Relaxed structures: NbAu2Ga

In NbAu2Ga, a fraction x of the Nb atoms was replaced by Ta. Every composition used one cell of 12 atoms with 3 of these sites, and the atoms and the lattice relaxed.

NbAu2Ga (Cmmm), relaxed in r2SCAN:
{"group": "Cmmm", "cell": {"a": 4.206, "b": 4.213, "c": 7.72}, "sites": [["Au", "4k", 0, 0, 0.2562], ["Ga", "2c", 0, 0.5, 0.5], ["Nb", "2b", 0, 0.5, 0]]}

NbAu2Ga (Cmmm), relaxed in PBEsol:
{"group": "Cmmm", "cell": {"a": 4.183, "b": 4.185, "c": 7.658}, "sites": [["Au", "4k", 0, 0, 0.2551], ["Ga", "2c", 0, 0.5, 0.5], ["Nb", "2b", 0, 0.5, 0]]}

NbAu2Ga (Cmmm), relaxed in r2SCAN+SOC:
{"group": "Cmmm", "cell": {"a": 4.2, "b": 4.202, "c": 7.699}, "sites": [["Au", "4k", 0, 0, 0.2565], ["Ga", "2c", 0, 0.5, 0.5], ["Nb", "2b", 0, 0.5, 0]]}

NbAu2Ga (Cmmm), relaxed in HSE03:
{"group": "Cmmm", "cell": {"a": 4.201, "b": 4.213, "c": 7.729}, "sites": [["Au", "4k", 0, 0, 0.256], ["Ga", "2c", 0, 0.5, 0.5], ["Nb", "2b", 0, 0.5, 0]]}

NbAu2Ga (Cmmm), relaxed in HSE06:
{"group": "Cmmm", "cell": {"a": 4.199, "b": 4.211, "c": 7.707}, "sites": [["Au", "4k", 0, 0, 0.2567], ["Ga", "2c", 0, 0.5, 0.5], ["Nb", "2b", 0, 0.5, 0]]}

TaNb2Au6Ga3 (Cmmm), relaxed in PBEsol:
{"group": "Cmmm", "cell": {"a": 4.183, "b": 12.548, "c": 7.663}, "sites": [["Au", "4k", 0, 0, 0.2533], ["Au", "8n", 0, 0.3339, 0.2547], ["Ga", "2c", 0, 0.5, 0.5], ["Ga", "4j", 0, 0.1666, 0.5], ["Nb", "4i", 0, 0.167, 0], ["Ta", "2b", 0, 0.5, 0]]}

TaNb2Au6Ga3 (Cmmm), relaxed in r2SCAN+SOC:
{"group": "Cmmm", "cell": {"a": 4.196, "b": 12.579, "c": 7.72}, "sites": [["Au", "4k", 0, 0, 0.254], ["Au", "8n", 0, 0.334, 0.2557], ["Ga", "2c", 0, 0.5, 0.5], ["Ga", "4j", 0, 0.1665, 0.5], ["Nb", "4i", 0, 0.1669, 0], ["Ta", "2b", 0, 0.5, 0]]}

TaNb2Au6Ga3 (Cmmm), relaxed in HSE03:
{"group": "Cmmm", "cell": {"a": 4.212, "b": 12.598, "c": 7.738}, "sites": [["Au", "4k", 0, 0, 0.2541], ["Au", "8n", 0, 0.3339, 0.2556], ["Ga", "2c", 0, 0.5, 0.5], ["Ga", "4j", 0, 0.1665, 0.5], ["Nb", "4i", 0, 0.167, 0], ["Ta", "2b", 0, 0.5, 0]]}

TaNb2Au6Ga3 (Cmmm), relaxed in HSE06:
{"group": "Cmmm", "cell": {"a": 4.21, "b": 12.59, "c": 7.716}, "sites": [["Au", "4k", 0, 0, 0.2548], ["Au", "8n", 0, 0.3338, 0.2563], ["Ga", "2c", 0, 0.5, 0.5], ["Ga", "4j", 0, 0.1664, 0.5], ["Nb", "4i", 0, 0.1669, 0], ["Ta", "2b", 0, 0.5, 0]]}

Ta2NbAu6Ga3 (Cmmm), relaxed in PBEsol:
{"group": "Cmmm", "cell": {"a": 4.182, "b": 12.554, "c": 7.665}, "sites": [["Au", "4k", 0, 0, 0.2543], ["Au", "8n", 0, 0.3328, 0.253], ["Ga", "2c", 0, 0.5, 0.5], ["Ga", "4j", 0, 0.1668, 0.5], ["Nb", "2b", 0, 0.5, 0], ["Ta", "4i", 0, 0.1663, 0]]}

Ta2NbAu6Ga3 (Cmmm), relaxed in HSE03:
{"group": "Cmmm", "cell": {"a": 4.211, "b": 12.611, "c": 7.736}, "sites": [["Au", "4k", 0, 0, 0.2552], ["Au", "8n", 0, 0.3328, 0.2538], ["Ga", "2c", 0, 0.5, 0.5], ["Ga", "4j", 0, 0.1669, 0.5], ["Nb", "2b", 0, 0.5, 0], ["Ta", "4i", 0, 0.1662, 0]]}

TaAu2Ga (Cmmm), relaxed in r2SCAN:
{"group": "Cmmm", "cell": {"a": 4.194, "b": 4.197, "c": 7.758}, "sites": [["Au", "4k", 0, 0, 0.2526], ["Ga", "2c", 0, 0.5, 0.5], ["Ta", "2b", 0, 0.5, 0]]}

TaAu2Ga (Cmmm), relaxed in PBEsol:
{"group": "Cmmm", "cell": {"a": 4.182, "b": 4.185, "c": 7.664}, "sites": [["Au", "4k", 0, 0, 0.2527], ["Ga", "2c", 0, 0.5, 0.5], ["Ta", "2b", 0, 0.5, 0]]}

TaAu2Ga (Cmmm), relaxed in r2SCAN+SOC:
{"group": "Cmmm", "cell": {"a": 4.187, "b": 4.19, "c": 7.735}, "sites": [["Au", "4k", 0, 0, 0.2529], ["Ga", "2c", 0, 0.5, 0.5], ["Ta", "2b", 0, 0.5, 0]]}

TaAu2Ga (Cmmm), relaxed in HSE03:
{"group": "Cmmm", "cell": {"a": 4.211, "b": 4.212, "c": 7.725}, "sites": [["Au", "4k", 0, 0, 0.2535], ["Ga", "2c", 0, 0.5, 0.5], ["Ta", "2b", 0, 0.5, 0]]}

TaAu2Ga (Cmmm), relaxed in HSE06:
{"group": "Cmmm", "cell": {"a": 4.206, "b": 4.209, "c": 7.709}, "sites": [["Au", "4k", 0, 0, 0.2541], ["Ga", "2c", 0, 0.5, 0.5], ["Ta", "2b", 0, 0.5, 0]]}
